Relaxed structures: SrCaNI

In SrCaNI, one I atom in 8 was replaced by S or Te. All runs used one cell of 32 atoms, in which the atoms and the lattice relaxed.

SrCaNI (P63mc), relaxed in r2SCANh:
{"group": "P6_3mc", "cell": {"a": 3.901, "c": 15.022}, "sites": [["Ca", "2b", "1/3", "2/3", 0.6669], ["I", "2b", "1/3", "2/3", 0.3276], ["N", "2a", 0, 0, 0.089], ["Sr", "2b", "1/3", "2/3", 0.0001]]}

S substituting for I in SrCaNI (P63mc), 1 in 8, spin-polarized, relaxed in r2SCAN:
{"group": "P3m1", "cell": {"a": 7.812, "c": 14.714}, "sites": [["Ca", "1a", 0, 0, 0.6651], ["Ca", "1c", "2/3", "1/3", 0.1706], ["Ca", "3d", 0.0035, 0.5017, 0.6626], ["Ca", "3d", 0.1531, 0.3063, 0.1821], ["I", "1c", "2/3", "1/3", 0.8281], ["I", "3d", 0.1673, 0.3346, 0.8273], ["I", "3d", 0.5012, 0.0025, 0.3264], ["N", "1b", "1/3", "2/3", 0.0917], ["N", "1b", "1/3", "2/3", 0.5835], ["N", "3d", 0.331, 0.1655, 0.0931], ["N", "3d", 0.3322, 0.1661, 0.5855], ["S", "1a", 0, 0, 0.3254], ["Sr", "1a", 0, 0, 0], ["Sr", "1c", "2/3", "1/3", 0.4974], ["Sr", "3d", 0.0028, 0.5014, 0.0045], ["Sr", "3d", 0.1595, 0.319, 0.4876]]}

S substituting for I in SrCaNI (P63mc), 1 in 8, spin-polarized, relaxed in PBEsol:
{"group": "P3m1", "cell": {"a": 7.702, "c": 14.602}, "sites": [["Ca", "1a", 0, 0, 0.6658], ["Ca", "1c", "2/3", "1/3", 0.1705], ["Ca", "3d", 0.003, 0.5015, 0.6635], ["Ca", "3d", 0.1549, 0.3099, 0.1811], ["I", "1c", "2/3", "1/3", 0.8278], ["I", "3d", 0.1673, 0.3346, 0.8271], ["I", "3d", 0.5013, 0.0026, 0.3266], ["N", "1b", "1/3", "2/3", 0.0927], ["N", "1b", "1/3", "2/3", 0.5831], ["N", "3d", 0.3313, 0.1656, 0.0928], ["N", "3d", 0.3323, 0.1661, 0.5858], ["S", "1a", 0, 0, 0.3261], ["Sr", "1a", 0, 0, 0.9997], ["Sr", "1c", "2/3", "1/3", 0.497], ["Sr", "3d", 0.0033, 0.5016, 0.0039], ["Sr", "3d", 0.16, 0.32, 0.4878]]}

S substituting for I in SrCaNI (P63mc), 1 in 8, spin-polarized, relaxed in r2SCAN+D3(BJ):
{"group": "P3m1", "cell": {"a": 7.765, "c": 14.62}, "sites": [["Ca", "1a", 0, 0, 0.6655], ["Ca", "1c", "2/3", "1/3", 0.1706], ["Ca", "3d", 0.0031, 0.5016, 0.663], ["Ca", "3d", 0.1537, 0.3073, 0.182], ["I", "1c", "2/3", "1/3", 0.8282], ["I", "3d", 0.1673, 0.3347, 0.8272], ["I", "3d", 0.5012, 0.0025, 0.3263], ["N", "1b", "1/3", "2/3", 0.0925], ["N", "1b", "1/3", "2/3", 0.5834], ["N", "3d", 0.3313, 0.1656, 0.0928], ["N", "3d", 0.3323, 0.1661, 0.5859], ["S", "1a", 0, 0, 0.3256], ["Sr", "1a", 0, 0, 0.9995], ["Sr", "1c", "2/3", "1/3", 0.4972], ["Sr", "3d", 0.0026, 0.5013, 0.0039], ["Sr", "3d", 0.1596, 0.3191, 0.4876]]}

Te substituting for I in SrCaNI (P63mc), 1 in 8, spin-polarized, relaxed in r2SCAN:
{"group": "P3m1", "cell": {"a": 7.803, "c": 15.023}, "sites": [["Ca", "1a", 0, 0, 0.667], ["Ca", "1c", "2/3", "1/3", 0.1671], ["Ca", "3d", 0.1641, 0.3282, 0.1696], ["Ca", "3d", 0.5004, 0.0008, 0.6669], ["I", "1c", "2/3", "1/3", 0.8279], ["I", "3d", 0.1668, 0.3335, 0.8274], ["I", "3d", 0.5001, 0.0002, 0.3273], ["N", "1b", "1/3", "2/3", 0.0895], ["N", "1b", "1/3", "2/3", 0.5884], ["N", "3d", 0.3341, 0.167, 0.0885], ["N", "3d", 0.3343, 0.1672, 0.5896], ["Sr", "1a", 0, 0, 0.9998], ["Sr", "1c", "2/3", "1/3", 0.4996], ["Sr", "3d", 0.0008, 0.5004, 0.0003], ["Sr", "3d", 0.165, 0.3299, 0.4978], ["Te", "1a", 0, 0, 0.3274]]}

Te substituting for I in SrCaNI (P63mc), 1 in 8, spin-polarized, relaxed in PBEsol:
{"group": "P3m1", "cell": {"a": 7.686, "c": 14.922}, "sites": [["Ca", "1a", 0, 0, 0.6678], ["Ca", "1c", "2/3", "1/3", 0.1671], ["Ca", "3d", 0.1643, 0.3287, 0.1692], ["Ca", "3d", 0.5003, 0.0006, 0.6677], ["I", "1c", "2/3", "1/3", 0.8278], ["I", "3d", 0.1667, 0.3335, 0.8273], ["I", "3d", 0.5001, 0.0001, 0.3272], ["N", "1b", "1/3", "2/3", 0.0894], ["N", "1b", "1/3", "2/3", 0.5886], ["N", "3d", 0.3341, 0.167, 0.0884], ["N", "3d", 0.3342, 0.1671, 0.5898], ["Sr", "1a", 0, 0, 0.999], ["Sr", "1c", "2/3", "1/3", 0.4996], ["Sr", "3d", 0.0007, 0.5003, 0.9996], ["Sr", "3d", 0.1652, 0.3304, 0.4982], ["Te", "1a", 0, 0, 0.3277]]}

Te substituting for I in SrCaNI (P63mc), 1 in 8, spin-polarized, relaxed in r2SCAN+D3(BJ):
{"group": "P3m1", "cell": {"a": 7.755, "c": 14.921}, "sites": [["Ca", "1a", 0, 0, 0.6674], ["Ca", "1c", "2/3", "1/3", 0.1674], ["Ca", "3d", 0.1642, 0.3285, 0.1697], ["Ca", "3d", 0.5004, 0.0008, 0.6673], ["I", "1c", "2/3", "1/3", 0.8277], ["I", "3d", 0.1667, 0.3335, 0.8272], ["I", "3d", 0.5001, 0.0002, 0.3272], ["N", "1b", "1/3", "2/3", 0.0896], ["N", "1b", "1/3", "2/3", 0.5886], ["N", "3d", 0.3342, 0.1671, 0.0885], ["N", "3d", 0.3343, 0.1672, 0.5898], ["Sr", "1a", 0, 0, 0.9994], ["Sr", "1c", "2/3", "1/3", 0.4994], ["Sr", "3d", 0.0007, 0.5003, 0.9999], ["Sr", "3d", 0.165, 0.3301, 0.4978], ["Te", "1a", 0, 0, 0.3273]]}
